Li3CuNi4O8 (C2/m)

The starting structure is Materials Project mp-756169.

Method
VASP relaxed the atoms and the lattice in PBE+U, with PBE PAW potentials (Li_sv, O, Ni_pv, Cu), a 520 eV cutoff, Gaussian smearing of 0.05 eV, U = 6.2 eV on Ni d and 5×5×5 k-points along the computed cell's own vectors. r2SCAN was run once at that geometry, with no U, from the same starting spins. The spins are collinear and spin–orbit coupling is left out, so no moment has an orbital part. An atom's moment is the part within a sphere round it, so the atoms' moments needn't add up to the cell's. In a test, such moments on V to Ni lay typically 0.2 to 0.4 μB from measured ordered moments. In a test, a search of spin orders like the one below ended with antiparallel spins for three in four known antiferromagnets, and with parallel ones for seven in eight ferromagnets.

Computing times, on virtual CPUs of a shared Intel Xeon server
Method | k-points | Work | Runs | Total CPU time
PBE+U (VASP) | 5×5×5 | 1 cell of 16 atoms, relaxed | 14 | 10 h
r2SCAN (VASP) | 5×5×5 | 1 cell of 16 atoms, fixed geometry | 1 | 86 min
A total includes any relaxation, mostly from another method's geometry, and further runs for band edges, spin states, other properties or references, whose cells and meshes can differ.

In a metal, r2SCAN tends to overstate moments. The PBE+U formation energy is against the pure elements, each relaxed by the same method but with no U on Ni. It includes the fitted corrections of Wang et al. (2021) that the Materials Project uses: −0.687 eV for each O and −2.541 eV for each Ni. In a test on known compounds, such values lay typically 0.05 eV per atom from measured enthalpies, and over 0.18 in one case of ten. It doesn't show whether the crystal is stable against other compounds.

Results
Property | Method and value
Net spin moment of the 16-atom cell | PBE+U gives 8.00 μB, r2SCAN gives 7.99 μB
Formation energy | PBE+U gives −1.407 eV/atom
Volume | PBE+U gives 8.91 Å³ per atom

In PBE+U the state given has parallel spins, and no gap or one of under 0.1 eV. Its spins started with sizes of 3 μB on Ni and 1 μB on Cu. The crystal was first relaxed from a start with parallel spins, and two other patterns of signs were then tried at that geometry. The first state is the one given. The nearest other had antiparallel spins that don't cancel, with a net moment of 2.61 μB for this cell, and lay 1 meV per atom of Cu or Ni above it. So small a difference leaves the true order open. The relaxation kept the symmetry of the atoms and their starting spins. Any distortions of under 0.02 Å were then averaged out.

Structure
The crystal is monoclinic, C2/m (No. 12), with a = 10.181 Å, b = 5.840 Å, c = 5.858 Å, β = 125.0°. These and the sites are of the conventional cell, and the computed one has 16 atoms.

Element | Site | Position | Spin moment in PBE+U (μB) | Spin moment in r2SCAN (μB)
Li | 4f | 1/4, 1/4, 1/2 | 0.00 | 0.00
Li | 2c | 0, 0, 1/2 | 0.01 | 0.00
O | 4i | 0.7372, 0, 0.2210 | 0.01 | 0.11
O | 8j | 0.0001, 0.2562, 0.2438 | 0.17 | 0.26
O | 4i | 0.2500, 0, 0.2354 | −0.08 | 0.06
Ni | 2d | 0, 1/2, 1/2 | 1.72 | 1.52
Ni | 2a | 0, 0, 0 | 1.72 | 1.52
Ni | 4e | 1/4, 1/4, 0 | 1.58 | 1.22
Cu | 2b | 0, 1/2, 0 | 0.69 | 0.92